Relaxed structures: Ag3Zn3Al2

One point defect at a time was put into Ag3Zn3Al2: Zn vacancy (12-fold site); Al-on-Ag antisite (14-fold site). The perfect cell has 32 atoms. Its lattice was held, and the atoms relaxed.

Ag3Zn3Al2 (C2/m), relaxed in r2SCAN+rVV10:
{"group": "C2/m", "cell": {"a": 12.106, "b": 4.54, "c": 4.979, "beta": 113.06}, "sites": [["Ag", "2a", 0, 0, 0], ["Ag", "4i", 0.1327, 0, 0.5953], ["Al", "4i", 0.2478, 0, 0.1825], ["Zn", "2d", 0, 0.5, 0.5], ["Zn", "4i", 0.1218, 0.5, 0.1782]]}

A neutral Al-on-Ag antisite (14-fold site) in Ag3Zn3Al2 (C2/m), 32-atom cell, relaxed in r2SCAN:
{"group": "C2/m", "cell": {"a": 10.043, "b": 9.107, "c": 12.162, "beta": 113.27}, "sites": [["Ag", "2b", 0, 0.5, 0], ["Ag", "4h", 0, 0.2482, 0.5], ["Ag", "4i", 0.1993, 0, 0.8697], ["Ag", "4i", 0.213, 0.5, 0.8682], ["Ag", "8j", 0.2009, 0.2514, 0.3668], ["Al", "2a", 0, 0, 0], ["Al", "4i", 0.0876, 0.5, 0.2442], ["Al", "4i", 0.0903, 0, 0.2518], ["Al", "8j", 0.0929, 0.2491, 0.7484], ["Zn", "4e", 0.25, 0.25, 0], ["Zn", "4i", 0.0826, 0.5, 0.6226], ["Zn", "4i", 0.0989, 0, 0.6225], ["Zn", "4i", 0.2411, 0.5, 0.4999], ["Zn", "8j", 0.0885, 0.2487, 0.1218]]}

A neutral Al-on-Ag antisite (14-fold site) in Ag3Zn3Al2 (C2/m), 32-atom cell, relaxed in PBEsol:
{"group": "C2/m", "cell": {"a": 9.946, "b": 9.134, "c": 12.047, "beta": 113.49}, "sites": [["Ag", "2b", 0, 0.5, 0], ["Ag", "4h", 0, 0.2491, 0.5], ["Ag", "4i", 0.196, 0, 0.8697], ["Ag", "4i", 0.2095, 0.5, 0.869], ["Ag", "8j", 0.1981, 0.2524, 0.3678], ["Al", "2a", 0, 0, 0], ["Al", "4i", 0.0926, 0.5, 0.2442], ["Al", "4i", 0.0962, 0, 0.253], ["Al", "8j", 0.0974, 0.249, 0.7481], ["Zn", "4e", 0.25, 0.25, 0], ["Zn", "4i", 0.0799, 0.5, 0.6224], ["Zn", "4i", 0.0946, 0, 0.6214], ["Zn", "4i", 0.2425, 0.5, 0.5007], ["Zn", "8j", 0.0863, 0.2488, 0.1218]]}

A neutral Al-on-Ag antisite (14-fold site) in Ag3Zn3Al2 (C2/m), 32-atom cell, relaxed in r2SCAN+rVV10:
{"group": "C2/m", "cell": {"a": 9.958, "b": 9.08, "c": 12.106, "beta": 113.06}, "sites": [["Ag", "2b", 0, 0.5, 0], ["Ag", "4h", 0, 0.2486, 0.5], ["Ag", "4i", 0.1996, 0, 0.8696], ["Ag", "4i", 0.2126, 0.5, 0.8685], ["Ag", "8j", 0.201, 0.2513, 0.3671], ["Al", "2a", 0, 0, 0], ["Al", "4i", 0.0888, 0.5, 0.2447], ["Al", "4i", 0.0912, 0, 0.252], ["Al", "8j", 0.0937, 0.2493, 0.7486], ["Zn", "4e", 0.25, 0.25, 0], ["Zn", "4i", 0.0831, 0.5, 0.6227], ["Zn", "4i", 0.0973, 0, 0.6224], ["Zn", "4i", 0.242, 0.5, 0.4999], ["Zn", "8j", 0.0879, 0.2488, 0.1218]]}
